Computed properties of LiLaIn6 (P4/mmm)

The starting structure is that of LaIn3 (Pm-3m), with half of the La replaced by Li in one ordered arrangement.

Method
PBEsol: plane-wave DFT, gave the structure
MACE-MPA-0: machine-learned potential, relaxed for itself
r2SCAN: meta-GGA DFT, relaxed for itself

Computing times, on virtual CPUs of a shared Intel Xeon (Granite Rapids) server
Method | k-points | One run
PBEsol | 8×8×4 | 73 s on 1 CPU
r2SCAN | 8×8×4 | 53 s on 1 CPU
MACE-MPA-0 | n/a | under 1 s on 1 CPU
One run is the wall time to compute the 8-atom cell from scratch, at fixed geometry with those k-points, plus any analysis of its bands, orbitals and charges, which differs between methods.

The density of states is a broadened average over interpolated bands, and can be 20% or more from the value at the Fermi level itself. The k-mesh alone can make changes of about 3% in the density of states, so its trend here is hardly resolved. A review of the runs doubts the volume per atom and highest phonon at Γ from PBEsol and r2SCAN, as the k-mesh, or the interpolation on it, may be too coarse.

Structure
The crystal is tetragonal (P4/mmm). Its primitive cell in extended XYZ format, in Å:
8
Lattice="3.2862 0 3.2862 3.2862 0 -3.2862 0 8.9695 0" pbc="T T T"
Li 0 0 0
In 1.643 2.075 -1.643
In 3.286 0 0
In 1.643 2.075 1.643
In 1.643 6.894 -1.643
In 3.286 4.485 0
In 1.643 6.894 1.643
La 0 4.485 0

Properties
Formation energy (eV/atom): PBEsol gives −0.323, MACE-MPA-0 gives −0.307, r2SCAN gives −0.369
Volume per atom (Å³): PBEsol gives 24.22, MACE-MPA-0 gives 25.54, r2SCAN gives 25.02
Bulk modulus (GPa): PBEsol gives 50, MACE-MPA-0 gives 37
Density of states at E_F (states/eV per atom): PBEsol gives 0.50, r2SCAN gives 0.48
Shear modulus (GPa): PBEsol gives 23, MACE-MPA-0 gives 18
Highest phonon at Γ (cm⁻¹): PBEsol gives 220, MACE-MPA-0 gives 218, r2SCAN gives 210

It has no band gap in PBEsol.

Stability
At 0 K, PBEsol finds no imaginary vibration at the zone centre, though MACE-MPA-0 finds a vibration that is very soft or unstable.